Relaxed structures from a DFT study of InP (F-43m) with Si on 3.7% of the P sites (7.3×10²⁰ cm⁻³); periodic array of neutral dopants, at the undoped r2SCAN+rVV10 lattice

They can include metastable forms, forms that only their symmetry keeps from distorting, and reference structures, such as a clean host or a free molecule. Many lattices were held, and may come from another functional.

A doped cell (In27SiP26), relaxed in r2SCAN on the undoped crystal's lattice:
{"group": "F-43m", "cell": {"a": 17.657}, "sites": [["In", "4a", 0, 0, 0], ["In", "16e", 0.1667, 0.1667, 0.6667], ["In", "16e", 0.1669, 0.1669, 0.3331], ["In", "24f", 0, 0, 0.3334], ["In", "48h", 0.0004, 0.1667, 0.1667], ["P", "16e", 0.0833, 0.0833, 0.5833], ["P", "16e", 0.0834, 0.0834, 0.9166], ["P", "24g", 0.0832, 0.25, 0.75], ["P", "48h", 0.083, 0.083, 0.2504], ["Si", "4c", 0.25, 0.25, 0.25]]}
